Relaxed structures: WMo3S2Se6

In WMo3S2Se6, every Mo atom was replaced by Zr, Ta or Re. Each began in the structure of WMo3S2Se6, and the atoms and the lattice relaxed within its symmetry.

WMo3S2Se6 (P3m1), relaxed in rVV10:
{"group": "P3m1", "cell": {"a": 3.318, "c": 25.944}, "sites": [["Mo", "1a", 0, 0, 0.1274], ["Mo", "1c", "2/3", "1/3", 0.3717], ["Mo", "1c", "2/3", "1/3", 0.873], ["S", "1a", 0, 0, 0.3127], ["S", "1c", "2/3", "1/3", 0.6871], ["Se", "1a", 0, 0, 0.4377], ["Se", "1a", 0, 0, 0.8075], ["Se", "1a", 0, 0, 0.9386], ["Se", "1c", "2/3", "1/3", 0.0618], ["Se", "1c", "2/3", "1/3", 0.1929], ["Se", "1c", "2/3", "1/3", 0.5616], ["W", "1a", 0, 0, 0.6279]]}

WZr3S2Se6 (P3m1), held on the lattice of WMo3S2Se6, relaxed in rVV10:
{"group": "P3m1", "cell": {"a": 3.318, "c": 25.951}, "sites": [["S", "1a", 0, 0, 0.3109], ["S", "1c", "2/3", "1/3", 0.6861], ["Se", "1a", 0, 0, 0.4454], ["Se", "1a", 0, 0, 0.7991], ["Se", "1a", 0, 0, 0.9418], ["Se", "1c", "2/3", "1/3", 0.0567], ["Se", "1c", "2/3", "1/3", 0.1995], ["Se", "1c", "2/3", "1/3", 0.5612], ["W", "1a", 0, 0, 0.6274], ["Zr", "1a", 0, 0, 0.1282], ["Zr", "1c", "2/3", "1/3", 0.3733], ["Zr", "1c", "2/3", "1/3", 0.8703]]}
